Pd6AgAu3Sb2 (Cm)

Pd6AgAu3Sb2 was modelled from Pd3Ag2Sn (Cmmm) by replacing 75% of the Ag by Au in an ordered pattern, then replacing Sn by Sb.

Method
PBEsol: plane-wave DFT (our DFT code), gave the structure
PET-MAD-S 1.6: machine-learned potential, relaxed for itself
r2SCAN: meta-GGA DFT (our DFT code), relaxed for itself

Computing times, on virtual CPUs of a shared AMD EPYC server
Method | k-points | One run
PBEsol (our DFT code) | 6×6×5 | 2.3 min on 1 CPU
r2SCAN (our DFT code) | 6×6×5 | 2.1 min on 1 CPU
MS-PBEl (VASP) | 6×6×5 | not given
PET-MAD-S 1.6 | n/a | under 1 s on 1 CPU
One run is the wall time to compute the 12-atom cell from scratch, at fixed geometry with those k-points, plus any analysis of its bands, orbitals and charges, which differs between methods.

The density of states is a broadened average over interpolated bands, and can be 20% or more from the value at the Fermi level itself.

Structure
The crystal is monoclinic (Cm). Its primitive cell in extended XYZ format, in Å:
12
Lattice="4.1805 -0.0001 3.7968 -4.1805 0.0001 3.7968 2.0905 -6.1811 0" pbc="T T T"
Pd 0 -0.002 0.042
Pd 0 -0.002 3.755
Pd -2.091 -1.974 3.787
Pd 2.089 -1.974 3.806
Pd 0.002 -4.202 3.804
Pd 4.182 -4.202 3.789
Ag 2.094 -4.03 1.898
Au 2.089 -4.047 5.695
Au -0.01 -2.139 5.695
Au 0.009 -2.165 1.898
Sb -2.071 -0.011 5.695
Sb 4.16 -6.159 5.695

Properties
Formation energy (eV/atom): PBEsol gives −0.242, PET-MAD-S 1.6 gives −0.255, r2SCAN gives −0.239
Volume per atom (Å³): PBEsol gives 16.35, PET-MAD-S 1.6 gives 16.96, r2SCAN gives 16.90
Bulk modulus (GPa): PBEsol gives 162, PET-MAD-S 1.6 gives 126, r2SCAN gives 139
Density of states within 0.4 eV of E_F (states/eV per atom): PBEsol gives 0.43, r2SCAN gives 0.40
Shear modulus (GPa): PBEsol gives 32, PET-MAD-S 1.6 gives 31, r2SCAN gives 25

It has no band gap in PBEsol. The hybrid HISS in our DFT code has no result, as it relaxes the crystal to another structure. The hybrid HSE06 in our DFT code has no result, as it relaxes the crystal to another structure.

Stability
At 0 K, PBEsol finds no imaginary vibration at the zone centre.